Relaxed structures: TiNb2TaC4

A uniaxial stress strained TiNb2TaC4 along [100]. Positive strain is tensile. Indices refer to the conventional cell of the ordered crystal (P2/m). On the hexagonal axes of the simpler crystal in which Ti and Ta aren't told apart, [100] is of the type <10-10>. The atoms and the rest of the lattice relaxed, so that the only stress is the imposed one.

TiNb2TaC4 (P2/m), +1.5% uniaxial strain along [100], relaxed in r2SCAN (VASP):
{"group": "P2/m", "cell": {"a": 5.436, "b": 3.132, "c": 5.521, "beta": 109.73}, "sites": [["C", "2m", 0.2551, 0, 0.7531], ["C", "2n", 0.2541, 0.5, 0.2498], ["Nb", "1a", 0, 0, 0], ["Nb", "1f", 0, 0.5, 0.5], ["Ta", "1g", 0.5, 0, 0.5], ["Ti", "1e", 0.5, 0.5, 0]]}

TiNb2TaC4 (P2/m), +1.5% uniaxial strain along [100], relaxed in PBE (VASP):
{"group": "P2/m", "cell": {"a": 5.439, "b": 3.136, "c": 5.525, "beta": 109.69}, "sites": [["C", "2m", 0.2549, 0, 0.7533], ["C", "2n", 0.2536, 0.5, 0.2494], ["Nb", "1a", 0, 0, 0], ["Nb", "1f", 0, 0.5, 0.5], ["Ta", "1g", 0.5, 0, 0.5], ["Ti", "1e", 0.5, 0.5, 0]]}

TiNb2TaC4 (P2/m), +3% uniaxial strain along [100], relaxed in r2SCAN (VASP):
{"group": "P2/m", "cell": {"a": 5.425, "b": 3.125, "c": 5.603, "beta": 110.01}, "sites": [["C", "2m", 0.2551, 0, 0.7531], ["C", "2n", 0.2536, 0.5, 0.25], ["Nb", "1a", 0, 0, 0], ["Nb", "1f", 0, 0.5, 0.5], ["Ta", "1g", 0.5, 0, 0.5], ["Ti", "1e", 0.5, 0.5, 0]]}

TiNb2TaC4 (P2/m), +3% uniaxial strain along [100], relaxed in PBE (VASP):
{"group": "P2/m", "cell": {"a": 5.426, "b": 3.129, "c": 5.606, "beta": 109.95}, "sites": [["C", "2m", 0.2548, 0, 0.7533], ["C", "2n", 0.2532, 0.5, 0.2496], ["Nb", "1a", 0, 0, 0], ["Nb", "1f", 0, 0.5, 0.5], ["Ta", "1g", 0.5, 0, 0.5], ["Ti", "1e", 0.5, 0.5, 0]]}

TiNb2TaC4 (P2/m), +4.5% uniaxial strain along [100], relaxed in r2SCAN (VASP):
{"group": "P2/m", "cell": {"a": 5.416, "b": 3.118, "c": 5.684, "beta": 110.33}, "sites": [["C", "2m", 0.2551, 0, 0.7532], ["C", "2n", 0.2532, 0.5, 0.2503], ["Nb", "1a", 0, 0, 0], ["Nb", "1f", 0, 0.5, 0.5], ["Ta", "1g", 0.5, 0, 0.5], ["Ti", "1e", 0.5, 0.5, 0]]}

TiNb2TaC4 (P2/m), +4.5% uniaxial strain along [100], relaxed in PBE (VASP):
{"group": "P2/m", "cell": {"a": 5.415, "b": 3.122, "c": 5.688, "beta": 110.24}, "sites": [["C", "2m", 0.2548, 0, 0.7533], ["C", "2n", 0.2528, 0.5, 0.2498], ["Nb", "1a", 0, 0, 0], ["Nb", "1f", 0, 0.5, 0.5], ["Ta", "1g", 0.5, 0, 0.5], ["Ti", "1e", 0.5, 0.5, 0]]}

TiNb2TaC4 (P2/m), +4.5% uniaxial strain along [100], other dimensions held, relaxed in r2SCAN (VASP):
{"group": "P2/m", "cell": {"a": 5.477, "b": 3.141, "c": 5.684, "beta": 110.28}, "sites": [["C", "2m", 0.2548, 0, 0.7526], ["C", "2n", 0.2533, 0.5, 0.2507], ["Nb", "1a", 0, 0, 0], ["Nb", "1f", 0, 0.5, 0.5], ["Ta", "1g", 0.5, 0, 0.5], ["Ti", "1e", 0.5, 0.5, 0]]}

TiNb2TaC4 (P2/m), +4.5% uniaxial strain along [100], other dimensions held, relaxed in PBE (VASP):
{"group": "P2/m", "cell": {"a": 5.482, "b": 3.144, "c": 5.688, "beta": 110.27}, "sites": [["C", "2m", 0.2546, 0, 0.7527], ["C", "2n", 0.2529, 0.5, 0.2502], ["Nb", "1a", 0, 0, 0], ["Nb", "1f", 0, 0.5, 0.5], ["Ta", "1g", 0.5, 0, 0.5], ["Ti", "1e", 0.5, 0.5, 0]]}
